Computed properties of YPSe4 (P-1)

The starting structure is a calculated one from the Open Quantum Materials Database.

How was it computed?
VASP relaxed the cell in HSE06+D3, with PBE PAW potentials (P, Se, Y_sv), a 450 eV cutoff, Gaussian smearing of 0.02 eV, 25% exact exchange screened at 0.2 1/Å, and energies, forces and stresses corrected to twice the k-points along each axis by r2SCAN's change. A copy was also relaxed with r2SCAN+D3(BJ) (our DFT code) and the machine-learned potential MACE-MPA-0+D3(BJ).

Computing times, on virtual CPUs of a shared AMD EPYC server
Method | k-points | One run
HSE06+D3 (VASP) | 2×2×2 | not given
r2SCAN+D3(BJ) (our DFT code) | 4×4×4 | 1.7 min on 1 CPU
r2SCAN+rVV10 (VASP) | 4×4×4 | not given
TASK (VASP) | 4×4×4 | not given
HSEsol (VASP) | 2×2×2 | not given
MACE-MPA-0+D3(BJ) | n/a | under 1 s on 1 CPU
One run is the wall time to compute the 12-atom cell from scratch, at fixed geometry with those k-points, plus any analysis of its bands, orbitals and charges, which differs between methods. Semilocal runs correct the energies, forces and stresses of HSE06+D3 (VASP) for a coarse k-mesh, and a single run's time leaves them out.

The formation energy's elemental references include orthorhombic P. HSE06+D3 (VASP): In tests on layered crystals, this functional mostly had a layer's own lattice within 1%, but put the layers 2 to 3% too far apart. The HSE06+D3 k-mesh is coarse, which can put its gap about 0.1 eV off.

What does the calculation predict?
Method | Band gap (eV) | Formation energy (eV/atom) | Volume per atom (Å³) | Bulk modulus (GPa)
HSE06+D3 | 2.19 | n/a | 27.74 | n/a
r2SCAN+D3(BJ) | 1.49 | −1.002 | 26.92 | n/a
MACE-MPA-0+D3(BJ) | n/a | −0.864 | 25.73 | 22

In HSE06+D3 the gap is indirect. Local-orbital LDA in the program CP2K disagrees on the band gap, giving 0.83 eV. rVV10 in our DFT code disagrees on the band gap, giving 0.87 eV.

What is known of its stability?
At 0 K, HSE06+D3 finds no imaginary vibration at the zone centre.

Where are the atoms?
The crystal is triclinic (P-1). Its primitive cell in extended XYZ format, in Å:
12
Lattice="6.6797 -0.0078 -0.055 0.8668 6.8147 0.0556 0.3197 0.3187 7.3131" pbc="T T T"
P 2.954 5.434 5.893
P 4.912 1.692 1.421
Se 0.82 0.384 5.416
Se 7.046 6.742 1.898
Se 1.472 3.809 5.644
Se 6.394 3.317 1.67
Se 3.278 5.302 0.693
Se 4.588 1.824 6.621
Se 3.206 1.9 2.721
Se 4.66 5.225 4.592
Y 1.582 1.421 0.456
Y 6.284 5.705 6.858